Relaxed structures: In2Si2O7

A uniaxial stress strained In2Si2O7 along [001]. Positive strain is tensile. The atoms and the rest of the lattice relaxed, so that the only stress is the imposed one.

In2Si2O7 (C2/m), relaxed in SOGGA (VASP):
{"group": "C2/m", "cell": {"a": 6.619, "b": 8.649, "c": 4.726, "beta": 102.53}, "sites": [["In", "4g", 0, 0.3075, 0], ["O", "2c", 0, 0, 0.5], ["O", "4i", 0.107, 0.5, 0.2823], ["O", "8j", 0.2361, 0.1571, 0.2186], ["Si", "4i", 0.2226, 0, 0.4099]]}

In2Si2O7 (C2/m), -2% uniaxial strain along [001], relaxed in HSE06 (our DFT code):
{"group": "C2/m", "cell": {"a": 6.667, "b": 8.715, "c": 4.621, "beta": 102.81}, "sites": [["In", "4g", 0, 0.3083, 0], ["O", "2c", 0, 0, 0.5], ["O", "4i", 0.1103, 0.5, 0.2824], ["O", "8j", 0.2328, 0.1549, 0.2154], ["Si", "4i", 0.2187, 0, 0.4075]]}

In2Si2O7 (C2/m), -2% uniaxial strain along [001], relaxed in PBEsol (our DFT code):
{"group": "C2/m", "cell": {"a": 6.666, "b": 8.725, "c": 4.631, "beta": 102.57}, "sites": [["In", "4g", 0, 0.3075, 0], ["O", "2c", 0, 0, 0.5], ["O", "4i", 0.1083, 0.5, 0.2811], ["O", "8j", 0.2347, 0.1562, 0.2169], ["Si", "4i", 0.2205, 0, 0.4083]]}

In2Si2O7 (C2/m), -2% uniaxial strain along [001], relaxed in r2SCAN (our DFT code):
{"group": "C2/m", "cell": {"a": 6.683, "b": 8.709, "c": 4.617, "beta": 102.71}, "sites": [["In", "4g", 0, 0.3077, 0], ["O", "2c", 0, 0, 0.5], ["O", "4i", 0.1106, 0.5, 0.2816], ["O", "8j", 0.2338, 0.1552, 0.2167], ["Si", "4i", 0.2189, 0, 0.4086]]}

In2Si2O7 (C2/m), -2% uniaxial strain along [001], relaxed in optB86b-vdW (VASP):
{"group": "C2/m", "cell": {"a": 6.721, "b": 8.756, "c": 4.641, "beta": 102.57}, "sites": [["In", "4g", 0, 0.3069, 0], ["O", "2c", 0, 0, 0.5], ["O", "4i", 0.1094, 0.5, 0.2806], ["O", "8j", 0.2349, 0.1562, 0.2182], ["Si", "4i", 0.2197, 0, 0.4095]]}

In2Si2O7 (C2/m), -2% uniaxial strain along [001], relaxed in SOGGA (VASP):
{"group": "C2/m", "cell": {"a": 6.653, "b": 8.725, "c": 4.632, "beta": 102.44}, "sites": [["In", "4g", 0, 0.3074, 0], ["O", "2c", 0, 0, 0.5], ["O", "4i", 0.1074, 0.5, 0.2809], ["O", "8j", 0.2351, 0.1566, 0.2169], ["Si", "4i", 0.2213, 0, 0.4084]]}

In2Si2O7 (C2/m), -2% uniaxial strain along [001], relaxed in r2SCAN+D3(BJ) (our DFT code):
{"group": "C2/m", "cell": {"a": 6.669, "b": 8.683, "c": 4.606, "beta": 102.63}, "sites": [["In", "4g", 0, 0.3073, 0], ["O", "2c", 0, 0, 0.5], ["O", "4i", 0.1104, 0.5, 0.281], ["O", "8j", 0.2344, 0.1556, 0.2174], ["Si", "4i", 0.2194, 0, 0.4091]]}

In2Si2O7 (C2/m), -1% uniaxial strain along [001], relaxed in HSE06 (our DFT code):
{"group": "C2/m", "cell": {"a": 6.651, "b": 8.678, "c": 4.668, "beta": 102.87}, "sites": [["In", "4g", 0, 0.3083, 0], ["O", "2c", 0, 0, 0.5], ["O", "4i", 0.1102, 0.5, 0.283], ["O", "8j", 0.2334, 0.1552, 0.2163], ["Si", "4i", 0.2193, 0, 0.4082]]}

In2Si2O7 (C2/m), -1% uniaxial strain along [001], relaxed in r2SCAN (our DFT code):
{"group": "C2/m", "cell": {"a": 6.666, "b": 8.671, "c": 4.664, "beta": 102.76}, "sites": [["In", "4g", 0, 0.3077, 0], ["O", "2c", 0, 0, 0.5], ["O", "4i", 0.1105, 0.5, 0.2822], ["O", "8j", 0.2344, 0.1555, 0.2177], ["Si", "4i", 0.2195, 0, 0.4094]]}

In2Si2O7 (C2/m), -1% uniaxial strain along [001], relaxed in optB86b-vdW (VASP):
{"group": "C2/m", "cell": {"a": 6.704, "b": 8.716, "c": 4.689, "beta": 102.62}, "sites": [["In", "4g", 0, 0.3069, 0], ["O", "2c", 0, 0, 0.5], ["O", "4i", 0.1093, 0.5, 0.2812], ["O", "8j", 0.2355, 0.1565, 0.2192], ["Si", "4i", 0.2204, 0, 0.4103]]}

In2Si2O7 (C2/m), -1% uniaxial strain along [001], relaxed in SOGGA (VASP):
{"group": "C2/m", "cell": {"a": 6.636, "b": 8.686, "c": 4.679, "beta": 102.48}, "sites": [["In", "4g", 0, 0.3074, 0], ["O", "2c", 0, 0, 0.5], ["O", "4i", 0.1072, 0.5, 0.2815], ["O", "8j", 0.2357, 0.1569, 0.2178], ["Si", "4i", 0.222, 0, 0.4092]]}

In2Si2O7 (C2/m), -1% uniaxial strain along [001], relaxed in r2SCAN+D3(BJ) (our DFT code):
{"group": "C2/m", "cell": {"a": 6.652, "b": 8.644, "c": 4.653, "beta": 102.68}, "sites": [["In", "4g", 0, 0.3073, 0], ["O", "2c", 0, 0, 0.5], ["O", "4i", 0.1102, 0.5, 0.2816], ["O", "8j", 0.2349, 0.1559, 0.2183], ["Si", "4i", 0.22, 0, 0.4099]]}

In2Si2O7 (C2/m), +1% uniaxial strain along [001], relaxed in HSE06 (our DFT code):
{"group": "C2/m", "cell": {"a": 6.619, "b": 8.606, "c": 4.763, "beta": 103.02}, "sites": [["In", "4g", 0, 0.3085, 0], ["O", "2c", 0, 0, 0.5], ["O", "4i", 0.1098, 0.5, 0.2844], ["O", "8j", 0.2342, 0.1556, 0.2179], ["Si", "4i", 0.2204, 0, 0.4096]]}

In2Si2O7 (C2/m), +1% uniaxial strain along [001], relaxed in r2SCAN (our DFT code):
{"group": "C2/m", "cell": {"a": 6.635, "b": 8.597, "c": 4.758, "beta": 102.89}, "sites": [["In", "4g", 0, 0.3078, 0], ["O", "2c", 0, 0, 0.5], ["O", "4i", 0.1102, 0.5, 0.2835], ["O", "8j", 0.2353, 0.156, 0.2195], ["Si", "4i", 0.2206, 0, 0.4108]]}

In2Si2O7 (C2/m), +1% uniaxial strain along [001], relaxed in optB86b-vdW (VASP):
{"group": "C2/m", "cell": {"a": 6.672, "b": 8.641, "c": 4.783, "beta": 102.74}, "sites": [["In", "4g", 0, 0.307, 0], ["O", "2c", 0, 0, 0.5], ["O", "4i", 0.1089, 0.5, 0.2825], ["O", "8j", 0.2365, 0.157, 0.2209], ["Si", "4i", 0.2215, 0, 0.4116]]}

In2Si2O7 (C2/m), +1% uniaxial strain along [001], relaxed in SOGGA (VASP):
{"group": "C2/m", "cell": {"a": 6.601, "b": 8.612, "c": 4.774, "beta": 102.59}, "sites": [["In", "4g", 0, 0.3076, 0], ["O", "2c", 0, 0, 0.5], ["O", "4i", 0.1068, 0.5, 0.2831], ["O", "8j", 0.2366, 0.1574, 0.2194], ["Si", "4i", 0.2232, 0, 0.4104]]}

In2Si2O7 (C2/m), +1% uniaxial strain along [001], relaxed in r2SCAN+D3(BJ) (our DFT code):
{"group": "C2/m", "cell": {"a": 6.621, "b": 8.569, "c": 4.747, "beta": 102.8}, "sites": [["In", "4g", 0, 0.3074, 0], ["O", "2c", 0, 0, 0.5], ["O", "4i", 0.11, 0.5, 0.2829], ["O", "8j", 0.2359, 0.1565, 0.2201], ["Si", "4i", 0.2212, 0, 0.4113]]}

In2Si2O7 (C2/m), +2% uniaxial strain along [001], relaxed in HSE06 (our DFT code):
{"group": "C2/m", "cell": {"a": 6.604, "b": 8.572, "c": 4.81, "beta": 103.1}, "sites": [["In", "4g", 0, 0.3086, 0], ["O", "2c", 0, 0, 0.5], ["O", "4i", 0.1096, 0.5, 0.2851], ["O", "8j", 0.2345, 0.1558, 0.2187], ["Si", "4i", 0.2208, 0, 0.4101]]}

In2Si2O7 (C2/m), +2% uniaxial strain along [001], relaxed in r2SCAN (our DFT code):
{"group": "C2/m", "cell": {"a": 6.619, "b": 8.562, "c": 4.805, "beta": 102.97}, "sites": [["In", "4g", 0, 0.3079, 0], ["O", "2c", 0, 0, 0.5], ["O", "4i", 0.11, 0.5, 0.2842], ["O", "8j", 0.2357, 0.1563, 0.2202], ["Si", "4i", 0.2211, 0, 0.4114]]}

In2Si2O7 (C2/m), +2% uniaxial strain along [001], relaxed in optB86b-vdW (VASP):
{"group": "C2/m", "cell": {"a": 6.656, "b": 8.605, "c": 4.831, "beta": 102.81}, "sites": [["In", "4g", 0, 0.3071, 0], ["O", "2c", 0, 0, 0.5], ["O", "4i", 0.1087, 0.5, 0.2833], ["O", "8j", 0.2369, 0.1573, 0.2217], ["Si", "4i", 0.2221, 0, 0.4122]]}

In2Si2O7 (C2/m), +2% uniaxial strain along [001], relaxed in SOGGA (VASP):
{"group": "C2/m", "cell": {"a": 6.585, "b": 8.577, "c": 4.821, "beta": 102.64}, "sites": [["In", "4g", 0, 0.3077, 0], ["O", "2c", 0, 0, 0.5], ["O", "4i", 0.1065, 0.5, 0.2839], ["O", "8j", 0.2369, 0.1577, 0.22], ["Si", "4i", 0.2237, 0, 0.411]]}

In2Si2O7 (C2/m), +2% uniaxial strain along [001], relaxed in r2SCAN+D3(BJ) (our DFT code):
{"group": "C2/m", "cell": {"a": 6.606, "b": 8.533, "c": 4.794, "beta": 102.87}, "sites": [["In", "4g", 0, 0.3075, 0], ["O", "2c", 0, 0, 0.5], ["O", "4i", 0.1098, 0.5, 0.2837], ["O", "8j", 0.2363, 0.1567, 0.2209], ["Si", "4i", 0.2217, 0, 0.4119]]}

In2Si2O7 (C2/m), +2% uniaxial strain along [001], relaxed in vdW-DF-cx (SIESTA):
{"group": "C2/m", "cell": {"a": 6.672, "b": 8.584, "c": 4.831, "beta": 102.31}, "sites": [["In", "4g", 0, 0.3046, 0], ["O", "2c", 0, 0, 0.5], ["O", "4i", 0.106, 0.5, 0.2812], ["O", "8j", 0.2403, 0.1597, 0.2258], ["Si", "4i", 0.2253, 0, 0.4145]]}

In2Si2O7 (C2/m), +2% uniaxial strain along [001], other dimensions held, relaxed in HSE06 (our DFT code):
{"group": "C2/m", "cell": {"a": 6.641, "b": 8.642, "c": 4.81, "beta": 103.19}, "sites": [["In", "4g", 0, 0.3092, 0], ["O", "2c", 0, 0, 0.5], ["O", "4i", 0.1104, 0.5, 0.2857], ["O", "8j", 0.2332, 0.155, 0.2173], ["Si", "4i", 0.2196, 0, 0.4091]]}

In2Si2O7 (C2/m), +2% uniaxial strain along [001], other dimensions held, relaxed in r2SCAN (our DFT code):
{"group": "C2/m", "cell": {"a": 6.657, "b": 8.634, "c": 4.805, "beta": 103.07}, "sites": [["In", "4g", 0, 0.3086, 0], ["O", "2c", 0, 0, 0.5], ["O", "4i", 0.1107, 0.5, 0.285], ["O", "8j", 0.2343, 0.1554, 0.2188], ["Si", "4i", 0.2198, 0, 0.4102]]}

In2Si2O7 (C2/m), +2% uniaxial strain along [001], other dimensions held, relaxed in optB86b-vdW (VASP):
{"group": "C2/m", "cell": {"a": 6.694, "b": 8.677, "c": 4.831, "beta": 102.92}, "sites": [["In", "4g", 0, 0.3079, 0], ["O", "2c", 0, 0, 0.5], ["O", "4i", 0.1094, 0.5, 0.2841], ["O", "8j", 0.2355, 0.1563, 0.2201], ["Si", "4i", 0.2207, 0, 0.411]]}

In2Si2O7 (C2/m), +2% uniaxial strain along [001], other dimensions held, relaxed in SOGGA (VASP):
{"group": "C2/m", "cell": {"a": 6.625, "b": 8.648, "c": 4.821, "beta": 102.78}, "sites": [["In", "4g", 0, 0.3085, 0], ["O", "2c", 0, 0, 0.5], ["O", "4i", 0.1074, 0.5, 0.2847], ["O", "8j", 0.2356, 0.1567, 0.2183], ["Si", "4i", 0.2222, 0, 0.4097]]}

In2Si2O7 (C2/m), +2% uniaxial strain along [001], other dimensions held, relaxed in r2SCAN+D3(BJ) (our DFT code):
{"group": "C2/m", "cell": {"a": 6.643, "b": 8.606, "c": 4.794, "beta": 102.98}, "sites": [["In", "4g", 0, 0.3082, 0], ["O", "2c", 0, 0, 0.5], ["O", "4i", 0.1105, 0.5, 0.2845], ["O", "8j", 0.2349, 0.1558, 0.2193], ["Si", "4i", 0.2203, 0, 0.4107]]}
